PtCoGe (F-43m)

PtCoGe was modelled from PtNiGe (I-4m2; itself made from Pt2Si by substitution) by replacing Ni by Co.

We optimised the atoms and lattice with plane-wave PBEsol in GPAW, keeping the symmetry. For comparison we relaxed it with the machine-learned potential PET-OMat-S.

Computing times, on virtual CPUs of a shared server
Method | k-points | One run
PBEsol (GPAW) | 13×13×13 | 1.9 min on 2 CPUs
r2SCAN+rVV10 (VASP) | 13×13×13 | not given
PET-OMat-S | n/a | under 1 s on 1 CPU
One run is the wall time to compute the 3-atom cell from scratch, at fixed geometry with those k-points, plus any analysis of its bands, orbitals and charges, which differs between methods.

The properties listed below are for a state with no moment on Co. The plasma energy is the unscreened one, from the bands' slopes on the Fermi surface, which was sampled on a fine grid of its own, and not on the k-mesh. It is not the plasmon's energy, which is shifted by transitions between bands. Among metals that have been measured, Drude fits to optical data mostly come within 10% of such values for simple and noble metals. They are up to about 40% lower for transition metals and their compounds, and lower still for strongly correlated ones. Spin-orbit coupling can matter with Pt: in tests on metals with 5d elements, it lowered the plasma energy by 5% typically and 17% at most. The product ρλ of resistivity and mean free path follows from the Fermi surface alone, which was sampled on a fine grid of its own, and not on the k-mesh. It assumes one mean free path λ for all electrons, and gives neither ρ nor λ by itself. The smaller it is, the less resistivity a thin film's or wire's surfaces add. As a guide to real films it is rough: among metals that have been measured, fits to resistivity against thickness match it for some, and are larger for most, at times tenfold. Spin-orbit coupling can matter with Pt: in tests on W and Pt, it raised ρλ by 10 to 25%.

The crystal is cubic (F-43m). Its primitive cell in fractional coordinates:
a, b, c = 3.96, 3.96, 3.96 Å; α, β, γ = 120°, 120°, 90°
Co 0.25 0.75 0.5
Ge 0 0 0
Pt 0.75 0.25 0.5

Property | PBEsol | PET-OMat-S
Formation energy (eV/atom) | −0.190 | −0.193
Volume per atom (Å³) | 14.64 | 15.20
Drude plasma energy (mean over directions), in eV | 5.38 | n/a
Resistivity times mean free path, ρλ (mean over directions), in 10⁻¹⁶ Ω m² | 9.7 | n/a

It has no band gap in PBEsol, and the states at the Fermi level are mainly Co d.

At 0 K, PET-OMat-S finds no imaginary vibration in a supercell of 24 atoms.